Computed properties of BaSrCaMg (Pmm2)

This crystal was derived from BaCa2Mg (P4mm) by making a 3 + 3 superlattice of Ca and Sr (100) planes (on the ordered crystal's own axes).

How was it computed?
We optimised the atoms and lattice with plane-wave PBEsol in our DFT code, keeping the symmetry. For comparison we relaxed it with the machine-learned potential MACE-MPA-0, r2SCAN (our DFT code) and OFR2 (VASP).

Computing times, on virtual CPUs of a shared AMD EPYC server
Method | k-points | One run
PBEsol (our DFT code) | 7×4×3 | 1.7 min on 1 CPU
r2SCAN (our DFT code) | 7×4×3 | 2 min on 1 CPU
OFR2 (VASP) | 7×4×3 | not given
MACE-MPA-0 | n/a | under 1 s on 1 CPU
One run is the wall time to compute the 12-atom cell from scratch, at fixed geometry with those k-points, plus any analysis of its bands, orbitals and charges, which differs between methods.

PBEsol: This metal's shear constants change too much with the k-mesh or smearing to give. OFR2 is an orbital-free form of r2SCAN, made for metals, which takes the density's Laplacian in place of the kinetic energy density. The density of states is a broadened average over interpolated bands, and can be 20% or more from the value at the Fermi level itself.

Where are the atoms?
The crystal is orthorhombic, Pmm2 (No. 25), with a = 4.261 Å, b = 12.603 Å, c = 9.525 Å. Its sites are Mg 1c (1/2, 0, 0.227), 2h (1/2, 0.3459, 0.239); Sr 2g (0, 0.1718, 0.424), 1c (1/2, 0, 0.708); Ca 1b (0, 1/2, 0.429), 2h (1/2, 0.3401, 0.694); Ba 2g (0, 0.1753, 0.010), 1b (0, 1/2, 0.000).

What is known of its stability?
At 0 K, MACE-MPA-0 finds no imaginary vibration in a supercell of 48 atoms.

What does the calculation predict?
Property | PBEsol | MACE-MPA-0 | r2SCAN | OFR2
Formation energy (eV/atom) | −0.021 | −0.014 | −0.014 | n/a
Volume per atom (Å³) | 42.62 | 44.57 | 45.83 | 43.81
Bulk modulus (GPa) | n/a | 16 | 15 | n/a
Density of states within 0.4 eV of E_F (states/eV per atom) | 1.18 | n/a | 1.08 | 1.14

It has no band gap in PBEsol.